Computed properties of Th2CoN3 (Immm)

Th2CoN3 was built from Th2MnN3 (Immm) by replacing Mn by Co.

How was it computed?
The geometry is from r2SCAN (our DFT code, 500 eV cutoff) under symmetry constraints. Values from PBEsol (VASP), the machine-learned potential MACE-MPA-0 and LDA (our DFT code) follow a separate relaxation.

Computing times, on virtual CPUs of a shared Intel Xeon (Granite Rapids) server
Method | k-points | One run
r2SCAN (our DFT code) | 6×6×6 | 3.3 min on 1 CPU
r2SCAN (VASP) | 6×6×6 | not given
PBEsol (VASP) | 6×6×6 | not given
LDA (our DFT code) | 6×6×6 | 56 s on 1 CPU
MACE-MPA-0 | n/a | under 1 s on 1 CPU
One run is the wall time to compute the 12-atom cell from scratch, at fixed geometry with those k-points, plus any analysis of its bands, orbitals and charges, which differs between methods.

The properties listed below are for a state with no moment on Co. The density of states is a broadened average over interpolated bands, and can be 20% or more from the value at the Fermi level itself.

What does the calculation predict?
Method | Formation energy (eV/atom) | Volume per atom (Å³) | Bulk modulus (GPa) | Density of states within 0.4 eV of E_F (states/eV per atom)
r2SCAN | −1.439 | 14.08 | n/a | 0.32
PBEsol | −1.443 | 13.70 | n/a | 0.41
MACE-MPA-0 | −1.324 | 14.24 | 185 | n/a
LDA | −1.591 | 13.44 | n/a | 0.40

It has no band gap in r2SCAN.

What is known of its stability?
At 0 K, MACE-MPA-0 finds no imaginary vibration in a supercell of 48 atoms.

Where are the atoms?
The crystal is orthorhombic (Immm). Its 12-atom cell in extended XYZ format, in Å:
12
Lattice="-3.7997 0 3.5433 3.7986 0 3.544 1.8998 6.2737 -1.7716" pbc="T T T"
N -1.9 4.21 1.772
N 0 2.064 0
N -1.9 0 3.543
N 1.899 4.21 1.772
N -0.001 2.064 3.544
N 1.899 0 3.544
Co 0 0 0
Co -0.001 0 3.544
Th -1.9 1.774 1.772
Th 0 4.5 0
Th 1.899 1.774 1.772
Th -0.001 4.5 3.544